Trigonal In2Ga2P2BiSb from first principles

In2Ga2P2BiSb was modelled from InGaPSb (P3m1; itself made from GaSb by substitution) by making a 1 + 1 superlattice of Sb and Bi (0001) planes (on the ordered crystal's own axes).

PBEsol: plane-wave DFT (VASP), gave the structure
PET-MAD-S 1.6: machine-learned potential, relaxed for itself
LAK: meta-GGA DFT (VASP), at the PBEsol geometry

Computing times, on virtual CPUs of a shared server
Method | k-points | One run
PBEsol (VASP) | 10×10×3 | 2.1 min on 2 CPUs
LAK (VASP) | 10×10×3 | 11 min on 2 CPUs
PET-MAD-S 1.6 | n/a | under 1 s on 1 CPU
One run is the wall time to compute the 8-atom cell from scratch, at fixed geometry with those k-points, plus any analysis of its bands, orbitals and charges, which differs between methods.

A machine-learned potential finds that this structure, once disturbed, distorts and gains at least 6 meV per atom. The density of states is a broadened average over interpolated bands, and can be 20% or more from the value at the Fermi level itself. The formation energy's elemental references include orthorhombic P.

The crystal is trigonal (P3m1). Its primitive cell in POSCAR format:
In2Ga2P2BiSb
1.0
4.2141 0 0
-2.107 3.6495 0
0 0 14.3382
P Ga In Bi Sb
2 2 2 1 1
Direct
0 0 0.0507
0 0 0.5591
0.3333 0.6667 0.0077
0.3333 0.6667 0.5197
0 0 0.2274
0 0 0.7368
0.3333 0.6667 0.3263
0.3333 0.6667 0.8225

Formation energy (eV/atom): PBEsol gives 0.014, PET-MAD-S 1.6 gives −0.105
Volume per atom (Å³): PBEsol gives 27.56, PET-MAD-S 1.6 gives 28.04
Bulk modulus (GPa): PET-MAD-S 1.6 gives 47
Density of states within 0.4 eV of E_F (states/eV per atom): PBEsol gives 0.25, LAK gives 0.19

It has no band gap in PBEsol.

At 0 K, PET-MAD-S 1.6 finds no imaginary vibration in a supercell of 32 atoms.